Relaxed structures: Mg3In2Ge3N8

In Mg3In2Ge3N8, one Ge atom in 6 (site 2 of 2) was replaced by Al or Sb. All runs used one cell of 32 atoms, in which the atoms and the lattice relaxed.

Mg3In2Ge3N8 (P-4), relaxed in r2SCAN (our DFT code):
{"group": "P-4", "cell": {"a": 4.734, "c": 9.057}, "sites": [["Ge", "1d", 0.5, 0.5, 0.5], ["Ge", "2g", 0, 0.5, 0.2505], ["In", "1a", 0, 0, 0], ["In", "1b", 0, 0, 0.5], ["Mg", "1c", 0.5, 0.5, 0], ["Mg", "2g", 0, 0.5, 0.7483], ["N", "4h", 0.2336, 0.2719, 0.1428], ["N", "4h", 0.2526, 0.7071, 0.3783]]}

Mg3In2Ge3N8 (P-4), relaxed in vdW-DF3-opt1 (Quantum ESPRESSO):
{"group": "P-4", "cell": {"a": 4.738, "c": 9.082}, "sites": [["Ge", "1d", 0.5, 0.5, 0.5], ["Ge", "2g", 0, 0.5, 0.2498], ["In", "1a", 0, 0, 0], ["In", "1b", 0, 0, 0.5], ["Mg", "1c", 0.5, 0.5, 0], ["Mg", "2g", 0, 0.5, 0.7486], ["N", "4h", 0.2352, 0.2714, 0.1419], ["N", "4h", 0.2532, 0.7094, 0.3777]]}

Al substituting for Ge (site 2 of 2) in Mg3In2Ge3N8 (P-4), 1 in 6, spin-polarized, relaxed in r2SCAN (our DFT code):
{"group": "I-4", "cell": {"a": 6.647, "c": 18.367}, "sites": [["Al", "2c", 0, 0.5, 0.25], ["Ge", "2d", 0, 0.5, 0.75], ["Ge", "8g", 0.2471, 0.752, 0.3728], ["In", "2a", 0, 0, 0], ["In", "2b", 0, 0, 0.5], ["In", "4e", 0, 0, 0.2513], ["Mg", "4f", 0, 0.5, 0.0004], ["Mg", "8g", 0.2471, 0.2512, 0.3725], ["N", "8g", 0.0178, 0.254, 0.5708], ["N", "8g", 0.019, 0.7269, 0.8111], ["N", "8g", 0.0206, 0.2516, 0.0715], ["N", "8g", 0.0216, 0.7286, 0.3115]]}

Al substituting for Ge (site 2 of 2) in Mg3In2Ge3N8 (P-4), 1 in 6, spin-polarized, relaxed in PBEsol (our DFT code):
{"group": "I-4", "cell": {"a": 6.651, "c": 18.357}, "sites": [["Al", "2c", 0, 0.5, 0.25], ["Ge", "2d", 0, 0.5, 0.75], ["Ge", "8g", 0.2472, 0.7521, 0.3729], ["In", "2a", 0, 0, 0], ["In", "2b", 0, 0, 0.5], ["In", "4e", 0, 0, 0.2513], ["Mg", "4f", 0, 0.5, 0.0005], ["Mg", "8g", 0.247, 0.2513, 0.3726], ["N", "8g", 0.0175, 0.2539, 0.5705], ["N", "8g", 0.0186, 0.7273, 0.8112], ["N", "8g", 0.0205, 0.2514, 0.0713], ["N", "8g", 0.0213, 0.7291, 0.3115]]}

Al substituting for Ge (site 2 of 2) in Mg3In2Ge3N8 (P-4), 1 in 6, spin-polarized, relaxed in HSE06 (our DFT code):
{"group": "I-4", "cell": {"a": 6.639, "c": 18.329}, "sites": [["Al", "2c", 0, 0.5, 0.25], ["Ge", "2d", 0, 0.5, 0.75], ["Ge", "8g", 0.2474, 0.7506, 0.3727], ["In", "2a", 0, 0, 0], ["In", "2b", 0, 0, 0.5], ["In", "4e", 0, 0, 0.2514], ["Mg", "4f", 0, 0.5, 0.0019], ["Mg", "8g", 0.2463, 0.7473, 0.1275], ["N", "8g", 0.017, 0.2531, 0.5712], ["N", "8g", 0.0196, 0.7271, 0.8109], ["N", "8g", 0.0219, 0.2511, 0.0712], ["N", "8g", 0.022, 0.7294, 0.3113]]}

Sb substituting for Ge (site 2 of 2) in Mg3In2Ge3N8 (P-4), 1 in 6, relaxed in r2SCAN (our DFT code):
{"group": "I-4", "cell": {"a": 6.762, "c": 18.283}, "sites": [["Ge", "2d", 0, 0.5, 0.75], ["Ge", "8g", 0.2429, 0.2552, 0.6224], ["In", "2a", 0, 0, 0], ["In", "2b", 0, 0, 0.5], ["In", "4e", 0, 0, 0.2473], ["Mg", "4f", 0, 0.5, 0.0045], ["Mg", "8g", 0.2445, 0.2549, 0.8772], ["N", "8g", 0.0187, 0.2591, 0.5668], ["N", "8g", 0.0194, 0.7465, 0.317], ["N", "8g", 0.0208, 0.7244, 0.8114], ["N", "8g", 0.021, 0.2489, 0.073], ["Sb", "2c", 0, 0.5, 0.25]]}

Sb substituting for Ge (site 2 of 2) in Mg3In2Ge3N8 (P-4), 1 in 6, relaxed in PBEsol (our DFT code):
{"group": "I-4", "cell": {"a": 6.767, "c": 18.258}, "sites": [["Ge", "2d", 0, 0.5, 0.75], ["Ge", "8g", 0.243, 0.2552, 0.6224], ["In", "2a", 0, 0, 0], ["In", "2b", 0, 0, 0.5], ["In", "4e", 0, 0, 0.2472], ["Mg", "4f", 0, 0.5, 0.0046], ["Mg", "8g", 0.2443, 0.2548, 0.8773], ["N", "8g", 0.0184, 0.2589, 0.5666], ["N", "8g", 0.019, 0.7469, 0.317], ["N", "8g", 0.0204, 0.7249, 0.8115], ["N", "8g", 0.0206, 0.2488, 0.0729], ["Sb", "2c", 0, 0.5, 0.25]]}

Sb substituting for Ge (site 2 of 2) in Mg3In2Ge3N8 (P-4), 1 in 6, relaxed in vdW-DF3-opt1 (Quantum ESPRESSO):
{"group": "I-4", "cell": {"a": 6.77, "c": 18.321}, "sites": [["Ge", "2d", 0, 0.5, 0.75], ["Ge", "8g", 0.2424, 0.2553, 0.6221], ["In", "2a", 0, 0, 0], ["In", "2b", 0, 0, 0.5], ["In", "4e", 0, 0, 0.2473], ["Mg", "4f", 0, 0.5, 0.0049], ["Mg", "8g", 0.2443, 0.2549, 0.8774], ["N", "8g", 0.0174, 0.2599, 0.5662], ["N", "8g", 0.018, 0.7488, 0.3178], ["N", "8g", 0.0193, 0.7253, 0.8117], ["N", "8g", 0.02, 0.2492, 0.0727], ["Sb", "2c", 0, 0.5, 0.25]]}
